Relaxed structures: Bi2Sb4SeTe8

Biaxial strain was applied to Bi2Sb4SeTe8 in the (100) plane. Positive strain is tensile. Indices refer to the conventional cell of the ordered crystal (Cm). The atoms and the rest of the lattice relaxed, so that the only stress is the imposed one.

Bi2Sb4SeTe8 (Cm), relaxed in PBE+D3(BJ) (VASP):
{"group": "Cm", "cell": {"a": 22.273, "b": 4.285, "c": 11.115, "beta": 116.5}, "sites": [["Bi", "2a", 0.0667, 0, 0.7996], ["Bi", "2a", 0.1038, 0.5, 0.2038], ["Sb", "2a", 0.2357, 0.5, 0.8022], ["Sb", "2a", 0.2651, 0, 0.2012], ["Sb", "2a", 0.3981, 0, 0.8011], ["Sb", "2a", 0.432, 0.5, 0.2015], ["Se", "2a", 0.1953, 0, 0.3557], ["Te", "2a", 0.0256, 0.5, 0.3752], ["Te", "2a", 0.144, 0, 0.6262], ["Te", "2a", 0.1688, 0.5, 0.0003], ["Te", "2a", 0.3058, 0.5, 0.629], ["Te", "2a", 0.3335, 0, 0.0036], ["Te", "2a", 0.3581, 0.5, 0.3709], ["Te", "2a", 0.4678, 0, 0.6254], ["Te", "2a", 0.4998, 0.5, 0.0041]]}

Bi2Sb4SeTe8 (Cm), +1.5% biaxial strain in the (100) plane, relaxed in r2SCAN+D3(BJ) (VASP):
{"group": "Cm", "cell": {"a": 22.154, "b": 4.356, "c": 11.6, "beta": 116.59}, "sites": [["Bi", "2a", 0.0667, 0, 0.806], ["Bi", "2a", 0.1027, 0.5, 0.1952], ["Sb", "2a", 0.2366, 0.5, 0.8097], ["Sb", "2a", 0.2644, 0, 0.1954], ["Sb", "2a", 0.399, 0, 0.8077], ["Sb", "2a", 0.4313, 0.5, 0.1961], ["Se", "2a", 0.1939, 0, 0.338], ["Te", "2a", 0.0003, 0, 0.0045], ["Te", "2a", 0.0239, 0.5, 0.3596], ["Te", "2a", 0.1458, 0, 0.6434], ["Te", "2a", 0.1681, 0.5, 0.9999], ["Te", "2a", 0.3079, 0.5, 0.6456], ["Te", "2a", 0.334, 0, 0.0026], ["Te", "2a", 0.3565, 0.5, 0.3561], ["Te", "2a", 0.469, 0, 0.6402]]}

Bi2Sb4SeTe8 (Cm), +1.5% biaxial strain in the (100) plane, relaxed in PBE+D3(BJ) (VASP):
{"group": "Cm", "cell": {"a": 22.066, "b": 4.349, "c": 11.283, "beta": 117.12}, "sites": [["Bi", "2a", 0.0661, 0, 0.8007], ["Bi", "2a", 0.1039, 0.5, 0.2022], ["Sb", "2a", 0.2356, 0.5, 0.804], ["Sb", "2a", 0.2655, 0, 0.1999], ["Sb", "2a", 0.3978, 0, 0.802], ["Sb", "2a", 0.4324, 0.5, 0.2012], ["Se", "2a", 0.1959, 0, 0.3518], ["Te", "2a", 0.0265, 0.5, 0.3731], ["Te", "2a", 0.1434, 0, 0.6298], ["Te", "2a", 0.1686, 0.5, 0.0003], ["Te", "2a", 0.3051, 0.5, 0.6319], ["Te", "2a", 0.3339, 0, 0.0032], ["Te", "2a", 0.3586, 0.5, 0.3684], ["Te", "2a", 0.4671, 0, 0.6275], ["Te", "2a", 0.4996, 0.5, 0.0041]]}

Bi2Sb4SeTe8 (Cm), +3% biaxial strain in the (100) plane, relaxed in r2SCAN+D3(BJ) (VASP):
{"group": "Cm", "cell": {"a": 22.009, "b": 4.42, "c": 11.771, "beta": 117.59}, "sites": [["Bi", "2a", 0.0655, 0, 0.8076], ["Bi", "2a", 0.1037, 0.5, 0.1935], ["Sb", "2a", 0.2356, 0.5, 0.8111], ["Sb", "2a", 0.2655, 0, 0.1943], ["Sb", "2a", 0.3978, 0, 0.8089], ["Sb", "2a", 0.4324, 0.5, 0.195], ["Se", "2a", 0.1959, 0, 0.3349], ["Te", "2a", 0.0003, 0, 0.0046], ["Te", "2a", 0.026, 0.5, 0.3568], ["Te", "2a", 0.1436, 0, 0.6465], ["Te", "2a", 0.1681, 0.5, 0.0001], ["Te", "2a", 0.3059, 0.5, 0.6484], ["Te", "2a", 0.3341, 0, 0.0021], ["Te", "2a", 0.3586, 0.5, 0.3534], ["Te", "2a", 0.4671, 0, 0.643]]}

Bi2Sb4SeTe8 (Cm), +3% biaxial strain in the (100) plane, relaxed in PBE+D3(BJ) (VASP):
{"group": "Cm", "cell": {"a": 21.875, "b": 4.413, "c": 11.45, "beta": 117.94}, "sites": [["Bi", "2a", 0.0652, 0, 0.802], ["Bi", "2a", 0.1045, 0.5, 0.2007], ["Sb", "2a", 0.235, 0.5, 0.8056], ["Sb", "2a", 0.2662, 0, 0.1983], ["Sb", "2a", 0.3971, 0, 0.8031], ["Sb", "2a", 0.4332, 0.5, 0.2005], ["Se", "2a", 0.1973, 0, 0.3481], ["Te", "2a", 0.0279, 0.5, 0.3709], ["Te", "2a", 0.1421, 0, 0.6333], ["Te", "2a", 0.1684, 0.5, 0.0002], ["Te", "2a", 0.3039, 0.5, 0.635], ["Te", "2a", 0.3342, 0, 0.003], ["Te", "2a", 0.3598, 0.5, 0.3653], ["Te", "2a", 0.4657, 0, 0.63], ["Te", "2a", 0.4996, 0.5, 0.0041]]}

Bi2Sb4SeTe8 (Cm), +4.5% biaxial strain in the (100) plane, relaxed in r2SCAN+D3(BJ) (VASP):
{"group": "Cm", "cell": {"a": 21.883, "b": 4.485, "c": 11.941, "beta": 118.97}, "sites": [["Bi", "2a", 0.0634, 0, 0.8087], ["Bi", "2a", 0.1057, 0.5, 0.1926], ["Sb", "2a", 0.2336, 0.5, 0.8119], ["Sb", "2a", 0.2676, 0, 0.1937], ["Sb", "2a", 0.3957, 0, 0.8098], ["Sb", "2a", 0.4343, 0.5, 0.1939], ["Se", "2a", 0.1995, 0, 0.3329], ["Te", "2a", 0.0005, 0, 0.0047], ["Te", "2a", 0.0294, 0.5, 0.3545], ["Te", "2a", 0.14, 0, 0.6487], ["Te", "2a", 0.168, 0.5, 0.0001], ["Te", "2a", 0.3024, 0.5, 0.6503], ["Te", "2a", 0.3341, 0, 0.0017], ["Te", "2a", 0.3623, 0.5, 0.3514], ["Te", "2a", 0.4634, 0, 0.645]]}

Bi2Sb4SeTe8 (Cm), +4.5% biaxial strain in the (100) plane, relaxed in PBE+D3(BJ) (VASP):
{"group": "Cm", "cell": {"a": 21.714, "b": 4.477, "c": 11.616, "beta": 118.95}, "sites": [["Bi", "2a", 0.0638, 0, 0.8033], ["Bi", "2a", 0.1058, 0.5, 0.1994], ["Sb", "2a", 0.2338, 0.5, 0.807], ["Sb", "2a", 0.2675, 0, 0.197], ["Sb", "2a", 0.3958, 0, 0.8046], ["Sb", "2a", 0.4345, 0.5, 0.1993], ["Se", "2a", 0.1995, 0, 0.3451], ["Te", "2a", 0.03, 0.5, 0.3681], ["Te", "2a", 0.1399, 0, 0.6364], ["Te", "2a", 0.1683, 0.5, 0.0002], ["Te", "2a", 0.3018, 0.5, 0.638], ["Te", "2a", 0.3343, 0, 0.0026], ["Te", "2a", 0.3619, 0.5, 0.3623], ["Te", "2a", 0.4634, 0, 0.6326], ["Te", "2a", 0.4997, 0.5, 0.0042]]}

Bi2Sb4SeTe8 (Cm), +4.5% biaxial strain in the (100) plane, other dimensions held, relaxed in r2SCAN+D3(BJ) (VASP):
{"group": "Cm", "cell": {"a": 22.52, "b": 4.485, "c": 11.944, "beta": 116.85}, "sites": [["Bi", "2a", 0.0671, 0, 0.8117], ["Bi", "2a", 0.1014, 0.5, 0.187], ["Sb", "2a", 0.2379, 0.5, 0.8166], ["Sb", "2a", 0.2629, 0, 0.1894], ["Sb", "2a", 0.4003, 0, 0.8153], ["Sb", "2a", 0.4299, 0.5, 0.1907], ["Se", "2a", 0.1919, 0, 0.3229], ["Te", "2a", 0.0011, 0, 0.005], ["Te", "2a", 0.0212, 0.5, 0.3451], ["Te", "2a", 0.1481, 0, 0.6579], ["Te", "2a", 0.1675, 0.5, 0.9994], ["Te", "2a", 0.3111, 0.5, 0.6608], ["Te", "2a", 0.3341, 0, 0.0017], ["Te", "2a", 0.3544, 0.5, 0.343], ["Te", "2a", 0.4708, 0, 0.6536]]}

Bi2Sb4SeTe8 (Cm), +4.5% biaxial strain in the (100) plane, other dimensions held, relaxed in PBE+D3(BJ) (VASP):
{"group": "Cm", "cell": {"a": 22.474, "b": 4.477, "c": 11.616, "beta": 117.51}, "sites": [["Bi", "2a", 0.0659, 0, 0.8053], ["Bi", "2a", 0.1031, 0.5, 0.1948], ["Sb", "2a", 0.2366, 0.5, 0.8104], ["Sb", "2a", 0.2645, 0, 0.1939], ["Sb", "2a", 0.3991, 0, 0.8095], ["Sb", "2a", 0.4317, 0.5, 0.1968], ["Se", "2a", 0.1942, 0, 0.3363], ["Te", "2a", 0.0003, 0, 0.0046], ["Te", "2a", 0.0245, 0.5, 0.36], ["Te", "2a", 0.1452, 0, 0.644], ["Te", "2a", 0.1678, 0.5, 0.9994], ["Te", "2a", 0.308, 0.5, 0.6471], ["Te", "2a", 0.3342, 0, 0.0027], ["Te", "2a", 0.3569, 0.5, 0.3557], ["Te", "2a", 0.468, 0, 0.6396]]}
